Monoclinic K2HgSnS4 from first principles

K2HgSnS4 was derived from Cs2HgSnS4 (C2) by replacing Cs by K.

How was it computed?
VASP relaxed the cell in r2SCAN, with PBE PAW potentials (S, K_sv, Sn_d, Hg), a 450 eV cutoff, Gaussian smearing of 0.02 eV. A copy was also relaxed with the hybrid HSE06 (VASP) and PBEsol (VASP).

Computing times, on virtual CPUs of a shared Intel Xeon server
Method | k-points | One run
r2SCAN (VASP) | 5×5×5 | not given
r2SCAN (GPAW) | 5×5×5 | 7.2 min on 4 CPUs
PBEsol (VASP) | 5×5×5 | not given
rSCAN (VASP) | 5×5×5 | not given
TASK (VASP) | 5×5×5 | not given
HSE06 (VASP) | 3×3×3 | not given
M08-HX (VASP) | 3×3×3 | not given
One run is the wall time to compute the 8-atom cell from scratch, at fixed geometry with those k-points, plus any analysis of its bands, orbitals and charges, which differs between methods. Semilocal runs correct the energies, forces and stresses of HSE06 (VASP) for a coarse k-mesh, and a single run's time leaves them out.

Spin-orbit coupling is left out of the properties listed below, though the crystal holds Hg. The formation energy's elemental references include the S8 molecule. The HSE06 k-mesh is coarse, which can put its gap about 0.05 eV off.

Where are the atoms?
{"space_group": "C2 (No. 5)", "abc_angstrom": [10.087, 8.321, 7.154], "angles": [90, 131.76, 90], "sites": [["S", "4c", 0.1661, 0.4806, 0.4432], ["S", "4c", 0.2923, 0.6723, 0.1097], ["Sn", "2b", 0, 0.3049, 0.5], ["K", "2a", 0, 0.9618, 0], ["K", "2b", 0, 0.811, 0.5], ["Hg", "2a", 0, 0.488, 0]]}

What does the calculation predict?
Property | Method and value
Band gap (eV) | r2SCAN gives 2.16, HSE06 gives 2.74, PBEsol gives 1.67
Formation energy (eV/atom) | r2SCAN gives −0.885, HSE06 gives −0.806, PBEsol gives −0.747
Volume per atom (Å³) | r2SCAN gives 27.99, HSE06 gives 29.16, PBEsol gives 27.55
Harmonic-mean electron mass (m_e) | r2SCAN gives 0.370, HSE06 gives 0.348, PBEsol gives 0.327

In r2SCAN the gap is indirect; the valence edge is mainly S p. M08-HX typically makes a semiconductor's gap 2.1 eV too wide. The hybrid M08-HX in the program VASP disagrees on the band gap, giving 5.00 eV. TASK in the program VASP disagrees on the harmonic-mean electron mass, giving 0.596 m_e.

What is known of its stability?
At 0 K, the machine-learned potential MACE-MPA-0 finds a vibration that is very soft or unstable.